Computed properties of Co2HfSiGe (I4mm)

This crystal was modelled from Co2HfSi2 (I4/mmm) by making a 1 + 1 superlattice of Si and Ge (001) planes.

Method
r2SCAN: meta-GGA DFT (VASP), gave the structure
PBEsol: plane-wave DFT (VASP), relaxed for itself
RPA@r2SCAN: random-phase approximation (VASP), at the r2SCAN geometry

Computing times, on virtual CPUs of a shared Intel Xeon server
Method | k-points | One run
r2SCAN (VASP) | 10×10×10 | not given
r2SCAN (GPAW) | 10×10×10 | 3.1 min on 8 CPUs
PBEsol (VASP) | 10×10×10 | not given
LAK (VASP) | 10×10×10 | not given
RPA@r2SCAN (VASP) | n/a | not given
PBEsol+DMFT (w2dynamics) | 10×10×10 | not given
One run is the wall time to compute the 5-atom cell from scratch, at fixed geometry with those k-points, plus any analysis of its bands, orbitals and charges, which differs between methods. The RPA's time for a cell covers about twenty starts of its program, on the primitive cell and several k-meshes, which count as one run. DMFT's k-points and times are for primitive cells, which can have fewer atoms, and one run covers its bands and all the iterations of its loop.

The properties listed below are for a state with no moment on Co. The RPA's numerical error is about 5 meV per atom in a crystal with a clear gap and 15 in one without, or at times three times that, so it doesn't resolve smaller differences. Its formation energies count from magnetic elements whose own energies can be 0.1 to 0.2 eV per atom off. The density of states is a broadened average over interpolated bands, and can be 20% or more from the value at the Fermi level itself.

Structure
The crystal is tetragonal (I4mm). Its primitive cell in JSON:
{"lattice_angstrom": [[3.7316, 0.0, 0.0], [0.0, 3.7316, 0.0], [1.8658, -1.8658, 4.8748]], "species": ["Ge", "Si", "Co", "Co", "Hf"], "fractional": [[0.6182, 0.3818, 0.7636], [0.3759, 0.6241, 0.2481], [0.7561, 0.7439, 0.4878], [0.2561, 0.2439, 0.4878], [0.9937, 0.0063, 0.0126]]}

Stability
At 0 K, the machine-learned potential MACE-MPA-0 finds no imaginary vibration in a supercell of 40 atoms.

Properties
Property | r2SCAN | PBEsol | RPA@r2SCAN
Formation energy (eV/atom) | −0.540 | −0.669 | −0.484
Volume per atom (Å³) | 13.58 | 13.47 | n/a
Density of states within 0.4 eV of E_F (states/eV per atom) | 0.53 | 0.61 | n/a

It has no band gap in r2SCAN, and the states at the Fermi level are mainly Co d and Hf d. Dynamical mean-field theory (PBEsol+DMFT in w2dynamics; U = 7.3 eV and J = 0.88 eV on Co d) describes the paramagnet at 600 K. Such results depend on U and J. The paramagnet is a Fermi liquid. It has a mass enhancement of 1.3 and no large unscreened d moment.